Relaxed structures: NiAsSe

In NiAsSe, one Se atom in 8 was replaced by N, P or Te. All runs used one cell of 24 atoms, in which the atoms and the lattice relaxed.

NiAsSe (P213), relaxed in PBE (VASP):
{"group": "P2_13", "cell": {"a": 5.88}, "sites": [["As", "4a", 0.1232, 0.1232, 0.1232], ["Ni", "4a", 0.0033, 0.9967, 0.4967], ["Se", "4a", 0.1217, 0.3783, 0.6217]]}

N substituting for Se in NiAsSe (P213), 1 in 8, relaxed in PBE (VASP):
{"group": "R3", "cell": {"a": 8.229, "c": 20.092}, "sites": [["As", "3a", 0, 0, 0.4591], ["As", "3a", 0, 0, 0.9347], ["As", "9b", 0.0029, 0.253, 0.1878], ["As", "9b", 0.0882, 0.4183, 0.3524], ["N", "3a", 0, 0, 0.5529], ["Ni", "3a", 0, 0, 0.2487], ["Ni", "3a", 0, 0, 0.749], ["Ni", "9b", 0.0225, 0.5099, 0.2479], ["Ni", "9b", 0.1648, 0.3367, 0.0847], ["Se", "3a", 0, 0, 0.0586], ["Se", "9b", 0.0034, 0.7518, 0.3132], ["Se", "9b", 0.0057, 0.7521, 0.813]]}

P substituting for Se in NiAsSe (P213), 1 in 8, relaxed in PBE (VASP):
{"group": "R3", "cell": {"a": 8.247, "c": 20.379}, "sites": [["As", "3a", 0, 0, 0.4437], ["As", "3a", 0, 0, 0.9376], ["As", "9b", 0.0023, 0.2523, 0.1871], ["As", "9b", 0.0874, 0.4177, 0.3532], ["Ni", "3a", 0, 0, 0.2488], ["Ni", "3a", 0, 0, 0.7489], ["Ni", "9b", 0.01, 0.5022, 0.2497], ["Ni", "9b", 0.1648, 0.3359, 0.0836], ["P", "3a", 0, 0, 0.5609], ["Se", "3a", 0, 0, 0.0596], ["Se", "9b", 0.0027, 0.7509, 0.313], ["Se", "9b", 0.0043, 0.7511, 0.8136]]}

Te substituting for Se in NiAsSe (P213), 1 in 8, relaxed in PBE (VASP):
{"group": "R3", "cell": {"a": 8.369, "c": 20.448}, "sites": [["As", "3a", 0, 0, 0.4327], ["As", "3a", 0, 0, 0.9403], ["As", "9b", 0.0833, 0.4139, 0.3544], ["As", "9b", 0.0866, 0.415, 0.8536], ["Ni", "3a", 0, 0, 0.2484], ["Ni", "3a", 0, 0, 0.748], ["Ni", "9b", 0.1641, 0.3346, 0.0836], ["Ni", "9b", 0.1675, 0.344, 0.5847], ["Se", "3a", 0, 0, 0.0618], ["Se", "9b", 0.0036, 0.752, 0.813], ["Se", "9b", 0.004, 0.7516, 0.313], ["Te", "3a", 0, 0, 0.5621]]}
